Relaxed structures: BN

The crystal structure of BN was changed from P-6m2 to wurtzite, Fmm2 or rocksalt. The composition was held, and the atoms and the lattice relaxed within each structure's symmetry.

BN (P63mc), relaxed in rVV10:
{"group": "P6_3mc", "cell": {"a": 2.564, "c": 4.242}, "sites": [["B", "2b", "1/3", "2/3", 0.4998], ["N", "2b", "1/3", "2/3", 0.1252]]}

BN (Fmm2), relaxed in rVV10:
{"group": "Fmm2", "cell": {"a": 2.518, "b": 6.691, "c": 4.355}, "sites": [["B", "4a", 0, 0, 0.9999], ["N", "4a", 0, 0, 0.3334]]}
